Magnetic moments of MnCu2P (I41/amd)

The starting structure is that of TiCu2P (I41/amd), with Ti replaced by Mn.

Method
VASP relaxed the atoms and the lattice in PBE, with PBE PAW potentials (P, Mn_pv, Cu), a 520 eV cutoff, Gaussian smearing of 0.1 eV and 8×8×8 k-points along the computed cell's own vectors. The spins are collinear and spin–orbit coupling is left out, so no moment has an orbital part. An atom's moment is the part within a sphere round it, so the atoms' moments needn't add up to the cell's. In a test, such moments on V to Ni lay typically 0.2 to 0.4 μB from measured ordered moments. In a test, a search of spin orders like the one below ended with antiparallel spins for three in four known antiferromagnets, and with parallel ones for seven in eight ferromagnets.

Computing times, on virtual CPUs of a shared server
Method | k-points | Work | Runs | Total CPU time
PBE (VASP) | 8×8×8 | 1 cell of 16 atoms, relaxed | 6 | 5.8 h
A total includes any relaxation, mostly from another method's geometry, and further runs for band edges, spin states, other properties or references, whose cells and meshes can differ.

The PBE formation energy is against the pure elements, each relaxed by the same method, and has no fitted corrections. In a test on known compounds, such values lay typically 0.05 eV per atom from measured enthalpies, and over 0.18 in one case of ten. It doesn't show whether the crystal is stable against other compounds.

Structure
The crystal is tetragonal (I41/amd). Its 16-atom cell in fractional coordinates:
a, b, c = 3.523, 3.523, 16.27 Å; α, β, γ = 96.21°, 83.79°, 90°
P 0.5435 0.9565 0.9131
P 0.2065 0.7935 0.5869
P 0.9565 0.5435 0.0869
P 0.7935 0.2065 0.4131
Mn 0.0266 0.4734 0.9467
Mn 0.4734 0.0266 0.0533
Mn 0.2766 0.7234 0.4467
Mn 0.7234 0.2766 0.5533
Cu 0.656 0.844 0.6879
Cu 0.094 0.906 0.8121
Cu 0.906 0.094 0.1879
Cu 0.844 0.656 0.3121
Cu 0.4048 0.5952 0.1904
Cu 0.3452 0.1548 0.3096
Cu 0.5952 0.4048 0.8096
Cu 0.1548 0.3452 0.6904

Spin moments in μB, in the same order of atoms:
PBE: −0.01 0.01 0.01 −0.01 2.96 −2.96 2.96 −2.96 −0.01 0.01 −0.01 0.01 0.01 −0.01 −0.01 0.01

Results
Property | Method and value
Net spin moment of the 16-atom cell | PBE gives 0.00 μB
Formation energy | PBE gives −0.199 eV/atom
Volume | PBE gives 12.47 Å³ per atom

In PBE the state given has antiparallel spins that cancel, and no gap or one of under 0.1 eV. Its spins started with sizes of 4 μB on Mn. The crystal was first relaxed from a start with parallel spins, and two other patterns of signs were then tried at that geometry. The lower lay 93 meV per atom of Mn below the first state, so it was relaxed in its turn and is the one given. The first had parallel spins, with a net moment of 8.47 μB for this cell. An order that wasn't tried may lie lower. The relaxation kept the symmetry of the atoms and their starting spins. Any distortions of under 0.02 Å were then averaged out.